Relaxed structures: SrPtGe3

One point defect at a time was put into SrPtGe3: Sr vacancy; Pt vacancy. The perfect cell has 25 atoms. Its lattice was held, and the atoms relaxed.

A neutral Sr vacancy in SrPtGe3 (I4mm), 25-atom cell, relaxed in PBEsol (GPAW):
{"group": "I4", "cell": {"a": 10.032, "c": 10.082}, "sites": [["Ge", "2a", 0, 0, 0.7964], ["Ge", "4b", 0, 0.5, 0.1596], ["Ge", "8c", 0.0964, 0.8034, 0.1611], ["Ge", "8c", 0.0985, 0.8007, 0.6474], ["Ge", "8c", 0.1006, 0.294, 0.3053], ["Pt", "2a", 0, 0, 0.0406], ["Pt", "8c", 0.1035, 0.3048, 0.5471], ["Sr", "8c", 0.0994, 0.2993, 0.9]]}

A neutral Pt vacancy in SrPtGe3 (I4mm), 25-atom cell, relaxed in PBEsol (GPAW):
{"group": "I4", "cell": {"a": 10.032, "c": 10.082}, "sites": [["Ge", "2a", 0, 0, 0.4002], ["Ge", "4b", 0, 0.5, 0.2563], ["Ge", "8c", 0.0945, 0.8115, 0.7499], ["Ge", "8c", 0.0974, 0.298, 0.9027], ["Ge", "8c", 0.0998, 0.7978, 0.2568], ["Pt", "8c", 0.1037, 0.3014, 0.1481], ["Sr", "2a", 0, 0, 0.0104], ["Sr", "8c", 0.102, 0.3009, 0.5003]]}
